Relaxed structures: LaPt4Ag

In LaPt4Ag, one Ag atom in 8 was replaced by Zn or In. All runs used one cell of 48 atoms, in which the atoms and the lattice relaxed.

LaPt4Ag (F-43m), relaxed in r2SCAN+rVV10:
{"group": "F-43m", "cell": {"a": 7.602}, "sites": [["Ag", "4c", 0.25, 0.25, 0.25], ["La", "4a", 0, 0, 0], ["Pt", "16e", 0.1243, 0.1243, 0.6243]]}

Zn substituting for Ag in LaPt4Ag (F-43m), 1 in 8, relaxed in r2SCAN:
{"group": "F-43m", "cell": {"a": 15.268}, "sites": [["Ag", "4b", 0, 0, 0.5], ["Ag", "24g", 0.0001, 0.25, 0.75], ["La", "16e", 0.1252, 0.1252, 0.6252], ["La", "16e", 0.1252, 0.1252, 0.1252], ["Pt", "16e", 0.1871, 0.1871, 0.3129], ["Pt", "16e", 0.1871, 0.1871, 0.8129], ["Pt", "48h", 0.0626, 0.0626, 0.8135], ["Pt", "48h", 0.0628, 0.0628, 0.313], ["Zn", "4a", 0, 0, 0]]}

Zn substituting for Ag in LaPt4Ag (F-43m), 1 in 8, relaxed in PBEsol:
{"group": "F-43m", "cell": {"a": 15.14}, "sites": [["Ag", "4b", 0, 0, 0.5], ["Ag", "24g", 0.0002, 0.25, 0.75], ["La", "16e", 0.1252, 0.1252, 0.6252], ["La", "16e", 0.1253, 0.1253, 0.1253], ["Pt", "16e", 0.1871, 0.1871, 0.3129], ["Pt", "16e", 0.1872, 0.1872, 0.8128], ["Pt", "48h", 0.0626, 0.0626, 0.8134], ["Pt", "48h", 0.0628, 0.0628, 0.3129], ["Zn", "4a", 0, 0, 0]]}

Zn substituting for Ag in LaPt4Ag (F-43m), 1 in 8, relaxed in r2SCAN+rVV10:
{"group": "F-43m", "cell": {"a": 15.2}, "sites": [["Ag", "4b", 0, 0, 0.5], ["Ag", "24g", 0.0002, 0.25, 0.75], ["La", "16e", 0.1253, 0.1253, 0.6252], ["La", "16e", 0.1253, 0.1253, 0.1253], ["Pt", "16e", 0.1871, 0.1871, 0.3129], ["Pt", "16e", 0.1872, 0.1872, 0.8128], ["Pt", "48h", 0.0626, 0.0626, 0.8136], ["Pt", "48h", 0.0628, 0.0628, 0.313], ["Zn", "4a", 0, 0, 0]]}

In substituting for Ag in LaPt4Ag (F-43m), 1 in 8, relaxed in r2SCAN:
{"group": "F-43m", "cell": {"a": 15.289}, "sites": [["Ag", "4b", 0, 0, 0.5], ["Ag", "24g", 0.0013, 0.25, 0.75], ["In", "4a", 0, 0, 0], ["La", "16e", 0.125, 0.125, 0.625], ["La", "16e", 0.127, 0.127, 0.127], ["Pt", "16e", 0.1869, 0.1869, 0.3131], ["Pt", "16e", 0.1872, 0.1872, 0.8128], ["Pt", "48h", 0.0628, 0.0628, 0.8129], ["Pt", "48h", 0.0628, 0.0628, 0.313]]}

In substituting for Ag in LaPt4Ag (F-43m), 1 in 8, relaxed in PBEsol:
{"group": "F-43m", "cell": {"a": 15.16}, "sites": [["Ag", "4b", 0, 0, 0.5], ["Ag", "24g", 0.0012, 0.25, 0.75], ["In", "4a", 0, 0, 0], ["La", "16e", 0.125, 0.125, 0.625], ["La", "16e", 0.127, 0.127, 0.127], ["Pt", "16e", 0.187, 0.187, 0.313], ["Pt", "16e", 0.1872, 0.1872, 0.8128], ["Pt", "48h", 0.0628, 0.0628, 0.313], ["Pt", "48h", 0.0629, 0.0629, 0.8127]]}

In substituting for Ag in LaPt4Ag (F-43m), 1 in 8, relaxed in r2SCAN+rVV10:
{"group": "F-43m", "cell": {"a": 15.22}, "sites": [["Ag", "4b", 0, 0, 0.5], ["Ag", "24g", 0.0013, 0.25, 0.75], ["In", "4a", 0, 0, 0], ["La", "16e", 0.125, 0.125, 0.625], ["La", "16e", 0.127, 0.127, 0.127], ["Pt", "16e", 0.1869, 0.1869, 0.3131], ["Pt", "16e", 0.1872, 0.1872, 0.8128], ["Pt", "48h", 0.0628, 0.0628, 0.313], ["Pt", "48h", 0.0628, 0.0628, 0.813]]}
